Tetragonal WMoRuRh from first principles

This crystal was derived from WMoRh2 (P4/mmm) by making a 2 + 2 superlattice of Rh and Ru (001) planes.

Method
VASP relaxed the cell in r2SCAN, with PBE PAW potentials (Mo_sv, Ru_pv, Rh_pv, W_sv), a 450 eV cutoff, Gaussian smearing of 0.1 eV. A copy was also relaxed with the machine-learned potential PET-OMat-S.

Computing times, on virtual CPUs of a shared Intel Xeon server
Method | k-points | One run
r2SCAN (VASP) | 13×13×2 | not given
r2SCAN (GPAW) | 13×13×2 | 3.7 min on 8 CPUs
TM (VASP) | 13×13×2 | not given
PET-OMat-S | n/a | under 1 s on 1 CPU
One run is the wall time to compute the 8-atom cell from scratch, at fixed geometry with those k-points, plus any analysis of its bands, orbitals and charges, which differs between methods.

The density of states is a broadened average over interpolated bands, and can be 20% or more from the value at the Fermi level itself.

Structure
The crystal is tetragonal (P4/mmm). Its primitive cell in extended XYZ format, in Å:
8
Lattice="2.7566 0 0 0 2.7566 0 0 0 15.4451" pbc="T T T"
Mo 0 0 3.861
Mo 0 0 11.584
Ru 1.378 1.378 1.931
Ru 1.378 1.378 5.791
Rh 1.378 1.378 9.652
Rh 1.378 1.378 13.516
W 0 0 0.027
W 0 0 7.696

Properties
Method | Formation energy (eV/atom) | Volume per atom (Å³) | Bulk modulus (GPa) | Density of states within 0.4 eV of E_F (states/eV per atom)
r2SCAN | −0.043 | 14.67 | n/a | 0.77
PET-OMat-S | −0.056 | 14.89 | 270 | n/a

It has no band gap in r2SCAN.

Stability
At 0 K, PET-OMat-S finds no imaginary vibration in a supercell of 32 atoms.